Relaxed structures: RuCo4Si5

In RuCo4Si5, every Co atom was replaced by Ni, Rh or Ir. Each began in the structure of RuCo4Si5, and the atoms and the lattice relaxed within its symmetry.

RuIr4Si5 (Cmmm), held on the lattice of RuCo4Si5, relaxed in PBEsol (VASP):
{"group": "Cmmm", "cell": {"a": 3.896, "b": 19.303, "c": 2.892}, "sites": [["Ir", "4j", 0, 0.1975, 0.5], ["Ir", "4j", 0, 0.401, 0.5], ["Ru", "2d", 0, 0, 0.5], ["Si", "2b", 0, 0.5, 0], ["Si", "4i", 0, 0.0977, 0], ["Si", "4i", 0, 0.2992, 0]]}
